Relaxed structures: TaNi7As2

Films of TaNi7As2 with (100) faces were cut to different thicknesses. Each has the bulk's composition, and bare surfaces. Indices refer to the conventional cell of the ordered crystal (I4/mmm). The in-plane lattice was held at the bulk's, and all atoms relaxed.

The (100) surface of TaNi7As2 (I4/mmm), 3.7 Å film, relaxed in r2SCAN:
20
Lattice="3.6677 0 0 0 19.0234 0 0 0 14.8272" pbc="T T F"
Ni 0 7.811 6.446
Ni 0 11.212 6.446
Ta 1.834 9.512 6.516
Ni 1.834 0 6.649
As 1.834 3.201 6.553
As 1.834 15.822 6.553
Ni 0 1.82 6.699
Ni 0 4.473 6.717
Ni 0 14.55 6.717
Ni 0 17.203 6.699
Ni 1.834 5.039 8.11
Ni 1.834 7.692 8.128
Ni 1.834 11.332 8.128
Ni 1.834 13.985 8.11
Ni 0 9.512 8.178
Ta 0 0 8.311
As 0 6.311 8.274
As 0 12.713 8.274
Ni 1.834 1.7 8.381
Ni 1.834 17.323 8.381

The (100) surface of TaNi7As2 (I4/mmm), 3.7 Å film, relaxed in PBEsol:
20
Lattice="3.6544 0 0 0 18.9366 0 0 0 14.8272" pbc="T T F"
As 1.827 3.193 6.528
Ni 0 7.749 6.455
Ta 1.827 9.468 6.515
Ni 0 11.187 6.455
As 1.827 15.744 6.528
Ni 1.827 0 6.661
Ni 0 1.816 6.698
Ni 0 4.468 6.71
Ni 0 14.469 6.71
Ni 0 17.12 6.698
Ni 1.827 5 8.117
Ni 1.827 7.652 8.13
Ni 1.827 11.285 8.13
Ni 1.827 13.936 8.117
Ni 0 9.468 8.166
Ta 0 0 8.312
As 0 6.276 8.3
As 0 12.661 8.3
Ni 1.827 1.719 8.372
Ni 1.827 17.218 8.372

The (100) surface of TaNi7As2 (I4/mmm), 5.5 Å film, relaxed in r2SCAN:
30
Lattice="3.6677 0 0 0 19.0234 0 0 0 16.6545" pbc="T T F"
As 1.834 3.152 6.352
As 1.834 15.871 6.352
Ni 1.834 0 6.61
Ni 0 1.835 6.587
Ni 0 7.789 6.613
Ta 1.834 9.512 6.568
Ni 0 11.235 6.613
Ni 0 17.189 6.587
Ni 0 4.438 6.694
Ni 0 14.586 6.694
Ta 0 0 8.327
Ni 1.834 1.854 8.327
Ni 1.834 4.616 8.327
As 0 6.109 8.327
Ni 1.834 7.712 8.327
Ni 0 9.512 8.327
Ni 1.834 11.311 8.327
As 0 12.914 8.327
Ni 1.834 14.408 8.327
Ni 1.834 17.17 8.327
Ni 1.834 0 10.045
Ni 0 4.438 9.96
Ni 0 7.789 10.042
Ni 0 11.235 10.042
Ni 0 14.586 9.96
Ni 0 1.835 10.067
Ta 1.834 9.512 10.087
Ni 0 17.189 10.067
As 1.834 3.152 10.302
As 1.834 15.871 10.302

The (100) surface of TaNi7As2 (I4/mmm), 5.5 Å film, relaxed in PBEsol:
30
Lattice="3.6544 0 0 0 18.9366 0 0 0 16.6545" pbc="T T F"
As 1.827 3.13 6.344
As 1.827 15.807 6.344
Ni 1.827 0 6.611
Ni 0 1.818 6.586
Ni 0 7.74 6.615
Ta 1.827 9.468 6.578
Ni 0 11.197 6.615
Ni 0 17.119 6.586
Ni 0 4.413 6.698
Ni 0 14.523 6.698
Ta 0 0 8.327
Ni 1.827 1.854 8.327
Ni 1.827 4.574 8.327
As 0 6.073 8.327
Ni 1.827 7.674 8.327
Ni 0 9.468 8.327
Ni 1.827 11.262 8.327
As 0 12.863 8.327
Ni 1.827 14.363 8.327
Ni 1.827 17.082 8.327
Ni 1.827 0 10.043
Ni 0 4.413 9.956
Ni 0 7.74 10.04
Ni 0 11.197 10.04
Ni 0 14.523 9.956
Ni 0 1.818 10.069
Ta 1.827 9.468 10.077
Ni 0 17.119 10.069
As 1.827 3.13 10.31
As 1.827 15.807 10.31

The (100) surface of TaNi7As2 (I4/mmm), 7.3 Å film, relaxed in r2SCAN:
40
Lattice="3.6677 0 0 0 19.0234 0 0 0 18.4817" pbc="T T F"
As 1.834 2.998 6.45
Ni 0 7.852 6.427
Ni 0 11.171 6.427
As 1.834 16.025 6.45
Ta 1.834 9.512 6.51
Ni 0 1.708 6.734
Ni 0 17.316 6.734
Ni 1.834 0 6.808
Ni 0 4.236 6.75
Ni 0 14.788 6.75
As 0 6.118 8.045
As 0 12.906 8.045
Ni 1.834 7.66 8.152
Ni 0 9.512 8.223
Ni 1.834 11.363 8.152
Ni 1.834 4.602 8.365
Ni 1.834 14.421 8.365
Ta 0 0 8.487
Ni 1.834 1.871 8.546
Ni 1.834 17.152 8.546
Ni 0 7.641 9.935
Ni 0 11.383 9.935
Ta 1.834 9.512 9.995
Ni 0 4.91 10.117
Ni 0 14.114 10.117
Ni 1.834 0 10.259
Ni 0 1.852 10.329
Ni 0 17.172 10.329
As 1.834 3.394 10.437
As 1.834 15.629 10.437
Ni 1.834 5.276 11.731
Ni 1.834 7.804 11.747
Ni 0 9.512 11.674
Ni 1.834 11.219 11.747
Ni 1.834 13.747 11.731
Ta 0 0 11.971
As 0 6.513 12.032
As 0 12.51 12.032
Ni 1.834 1.659 12.054
Ni 1.834 17.364 12.054

The (100) surface of TaNi7As2 (I4/mmm), 7.3 Å film, relaxed in PBEsol:
40
Lattice="3.6544 0 0 0 18.9366 0 0 0 18.4817" pbc="T T F"
Ni 0 7.803 6.419
Ni 0 11.134 6.419
As 1.827 2.961 6.451
Ta 1.827 9.468 6.497
As 1.827 15.975 6.451
Ni 0 1.678 6.741
Ni 0 17.258 6.741
Ni 1.827 0 6.827
Ni 0 4.186 6.788
Ni 0 14.75 6.788
As 0 6.085 8.04
As 0 12.851 8.04
Ni 1.827 7.622 8.142
Ni 1.827 11.314 8.142
Ni 0 9.468 8.206
Ni 1.827 4.581 8.378
Ni 1.827 14.356 8.378
Ta 0 0 8.511
Ni 1.827 1.875 8.56
Ni 1.827 17.062 8.56
Ni 0 7.594 9.922
Ni 0 11.343 9.922
Ta 1.827 9.468 9.971
Ni 0 4.887 10.104
Ni 0 14.049 10.104
Ni 1.827 0 10.275
Ni 0 1.846 10.34
Ni 0 17.091 10.34
As 1.827 3.383 10.442
As 1.827 15.554 10.442
Ni 1.827 5.282 11.694
Ni 1.827 7.79 11.741
Ni 0 9.468 11.655
Ni 1.827 11.146 11.741
Ni 1.827 13.655 11.694
Ta 0 0 11.985
As 0 6.507 12.031
As 0 12.43 12.031
Ni 1.827 1.666 12.062
Ni 1.827 17.271 12.062
